Computed properties of Ta3Nb3C2N4 (C2)

Ta3Nb3C2N4 was derived from TaNbN2 (C2; itself made from TaN by substitution) by replacing 33.3% of the N by C in an ordered pattern.

We optimised the atoms and lattice with plane-wave PBE in VASP, keeping the symmetry. For comparison we relaxed it with the machine-learned potential PET-OMat-S.

Computing times, on virtual CPUs of a shared server
Method | k-points | One run
PBE (VASP) | 7×7×7 | not given
r2SCAN (Quantum ESPRESSO) | 7×7×7 | 14 min on 16 CPUs
PET-OMat-S | n/a | under 1 s on 1 CPU
One run is the wall time to compute the 12-atom cell from scratch, at fixed geometry with those k-points, plus any analysis of its bands, orbitals and charges, which differs between methods.

The density of states is a broadened average over interpolated bands, and can be 20% or more from the value at the Fermi level itself. The formation energy's elemental references include diamond-cubic C.

data_Ta3Nb3C2N4
_symmetry_space_group_name_H-M 'C2'
_symmetry_Int_Tables_number 5
_cell_length_a 10.815
_cell_length_b 5.301
_cell_length_c 5.872
_cell_angle_alpha 90
_cell_angle_beta 122.86
_cell_angle_gamma 90
loop_
_atom_site_label
_atom_site_fract_x
_atom_site_fract_y
_atom_site_fract_z
N1 0 0.3936 0
C1 0.3022 0.3023 0.3031
N2 0.1924 0.8046 0.1945
N3 0 0.3867 0.5
Nb1 0.3323 0.9999 0.0824
Nb2 0 0.0003 0.5
Ta1 0 0.0065 0
Ta2 0.1663 0.4996 0.4165

At 0 K, PET-OMat-S finds no imaginary vibration at the zone centre. Its PBE energy of mixing from TaNbN2 and TaNbC2 in the C2 structure is −53 meV/atom.

Formation energy (eV/atom): PBE gives −0.889, PET-OMat-S gives −0.845
Volume per atom (Å³): PBE gives 11.78, PET-OMat-S gives 11.84
Bulk modulus (GPa): PET-OMat-S gives 283
Density of states within 0.4 eV of E_F (states/eV per atom): PBE gives 0.24

It has no band gap in PBE, and the states at the Fermi level are mainly Nb d and Ta d.